Relaxed structures: Cu2InGaO4

A uniaxial stress strained Cu2InGaO4 along [0001]. Positive strain is tensile. The atoms and the rest of the lattice relaxed, so that the only stress is the imposed one.

Cu2InGaO4 (P-6m2), relaxed in PBE:
{"group": "P-6m2", "cell": {"a": 3.186, "c": 23.29}, "sites": [["Cu", "1e", "2/3", "1/3", 0], ["Cu", "1f", "2/3", "1/3", 0.5], ["Cu", "2h", "1/3", "2/3", 0.2419], ["Ga", "2g", 0, 0, 0.121], ["In", "2g", 0, 0, 0.371], ["O", "2h", "1/3", "2/3", 0.1622], ["O", "2h", "1/3", "2/3", 0.3216], ["O", "2i", "2/3", "1/3", 0.0798], ["O", "2i", "2/3", "1/3", 0.4204]]}

Cu2InGaO4 (P-6m2), -0.75% uniaxial strain along [0001], relaxed in PBE:
{"group": "P-6m2", "cell": {"a": 3.196, "c": 23.115}, "sites": [["Cu", "1e", "2/3", "1/3", 0], ["Cu", "1f", "2/3", "1/3", 0.5], ["Cu", "2h", "1/3", "2/3", 0.2419], ["Ga", "2g", 0, 0, 0.121], ["In", "2g", 0, 0, 0.371], ["O", "2h", "1/3", "2/3", 0.162], ["O", "2h", "1/3", "2/3", 0.3218], ["O", "2i", "2/3", "1/3", 0.08], ["O", "2i", "2/3", "1/3", 0.4201]]}

Cu2InGaO4 (P-6m2), +0.75% uniaxial strain along [0001], relaxed in PBE:
{"group": "P-6m2", "cell": {"a": 3.178, "c": 23.464}, "sites": [["Cu", "1e", "2/3", "1/3", 0], ["Cu", "1f", "2/3", "1/3", 0.5], ["Cu", "2h", "1/3", "2/3", 0.2419], ["Ga", "2g", 0, 0, 0.121], ["In", "2g", 0, 0, 0.371], ["O", "2h", "1/3", "2/3", 0.1624], ["O", "2h", "1/3", "2/3", 0.3214], ["O", "2i", "2/3", "1/3", 0.0796], ["O", "2i", "2/3", "1/3", 0.4206]]}

Cu2InGaO4 (P-6m2), +1.5% uniaxial strain along [0001], relaxed in PBE:
{"group": "P-6m2", "cell": {"a": 3.169, "c": 23.639}, "sites": [["Cu", "1e", "2/3", "1/3", 0], ["Cu", "1f", "2/3", "1/3", 0.5], ["Cu", "2h", "1/3", "2/3", 0.2419], ["Ga", "2g", 0, 0, 0.121], ["In", "2g", 0, 0, 0.371], ["O", "2h", "1/3", "2/3", 0.1626], ["O", "2h", "1/3", "2/3", 0.3212], ["O", "2i", "2/3", "1/3", 0.0794], ["O", "2i", "2/3", "1/3", 0.4207]]}

Cu2InGaO4 (P-6m2), +1.5% uniaxial strain along [0001], other dimensions held, relaxed in PBE:
{"group": "P-6m2", "cell": {"a": 3.186, "c": 23.639}, "sites": [["Cu", "1e", "2/3", "1/3", 0], ["Cu", "1f", "2/3", "1/3", 0.5], ["Cu", "2h", "1/3", "2/3", 0.242], ["Ga", "2g", 0, 0, 0.121], ["In", "2g", 0, 0, 0.371], ["O", "2h", "1/3", "2/3", 0.1625], ["O", "2h", "1/3", "2/3", 0.3214], ["O", "2i", "2/3", "1/3", 0.0795], ["O", "2i", "2/3", "1/3", 0.4206]]}
